Monoclinic Ca3ScMnO6 from first principles

The starting structure is that of Ca3ScCoO6 (R-3c), with Co replaced by Mn.

Method
VASP relaxed the atoms and the lattice in PBE+U, with PBE PAW potentials (O, Ca_pv, Sc_sv, Mn_pv), a 520 eV cutoff, Gaussian smearing of 0.05 eV, U = 3.9 eV on Mn d and 4×4×4 k-points along the computed cell's own vectors. r2SCAN was run once at that geometry, with no U, from the same starting spins. The spins are collinear and spin–orbit coupling is left out, so no moment has an orbital part. An atom's moment is the part within a sphere round it, so the atoms' moments needn't add up to the cell's. In a test, such moments on V to Ni lay typically 0.2 to 0.4 μB from measured ordered moments. In a test, a search of spin orders like the one below ended with antiparallel spins for three in four known antiferromagnets, and with parallel ones for seven in eight ferromagnets.

Computing times, on virtual CPUs of a shared Intel Xeon server
Method | k-points | Work | Runs | Total CPU time
PBE+U (VASP) | 4×4×4 | 1 cell of 22 atoms, relaxed | 15 | 10 h
r2SCAN (VASP) | 4×4×4 | 1 cell of 22 atoms, fixed geometry | 1 | 2 h
A total includes any relaxation, mostly from another method's geometry, and further runs for band edges, spin states, other properties or references, whose cells and meshes can differ.

The PBE+U formation energy is against the pure elements, each relaxed by the same method but with no U on Mn. It includes the fitted corrections of Wang et al. (2021) that the Materials Project uses: −0.687 eV for each O and −1.668 eV for each Mn. In a test on known compounds, such values lay typically 0.05 eV per atom from measured enthalpies, and over 0.18 in one case of ten. It doesn't show whether the crystal is stable against other compounds.

Structure
The crystal is monoclinic (C2/c). Its 22-atom cell in fractional coordinates:
a, b, c = 6.442, 6.646, 6.442 Å; α, β, γ = 91.27°, 93.45°, 91.27°
O 0.9495 0.3056 0.1068
O 0.0483 0.6926 0.8936
O 0.9131 0.0453 0.7103
O 0.2904 0.0926 0.9713
O 0.5278 0.4056 0.2087
O 0.7074 0.9056 0.0291
O 0.6055 0.8056 0.4508
O 0.2091 0.5453 0.4144
O 0.3923 0.1926 0.5496
O 0.47 0.5926 0.7917
O 0.0847 0.9529 0.29
O 0.7888 0.4529 0.586
Ca 0.7466 0.1151 0.3877
Ca 0.1114 0.3831 0.7525
Ca 0.3888 0.7491 0.1103
Ca 0.609 0.2491 0.8901
Ca 0.8865 0.6151 0.2479
Ca 0.2512 0.8831 0.6126
Sc 0.2412 0.2491 0.2579
Sc 0.7566 0.7491 0.7425
Mn 0.4989 0.4991 0.5002
Mn 0.9989 0.9991 0.0002

Spin moments in μB, in the same order of atoms:
PBE+U: 0.06 0.06 −0.01 −0.01 −0.01 −0.01 0.06 −0.01 0.06 −0.01 −0.01 −0.01 0.01 0.01 0.00 0.00 0.01 0.01 0.01 0.01 3.76 3.76
r2SCAN: 0.08 0.08 0.00 0.01 0.01 0.01 0.08 0.00 0.08 0.01 0.00 0.00 0.01 0.01 0.00 0.00 0.01 0.01 0.01 0.01 3.63 3.63

Results
Property | Method and value
Net spin moment of the 22-atom cell | PBE+U gives 8.00 μB, r2SCAN gives 8.00 μB
Formation energy | PBE+U gives −3.138 eV/atom
Volume | PBE+U gives 12.51 Å³ per atom

In PBE+U the state given has parallel spins, and a gap at the computed k-points. Its spins started with sizes of 5 μB on Mn. The crystal was first relaxed from a start with parallel spins, and one other pattern of signs was then tried at that geometry. The first state was taken further. The other had antiparallel spins that cancel, and lay 16 meV per atom of Mn above it. An order that wasn't tried may lie lower. While the symmetry was kept, the lowest of these states had partly filled d levels and no gap. So it was relaxed again with no symmetry, which lets the d orbitals fill otherwise. That lowered it by 30 meV per atom, and gave the structure and values here. The orders weren't compared again. Any distortions of under 0.02 Å were then averaged out. The crystal started in the space group R-3c and ended in C2/c. That change may belong to this one state at 0 K, and need not be seen in a sample.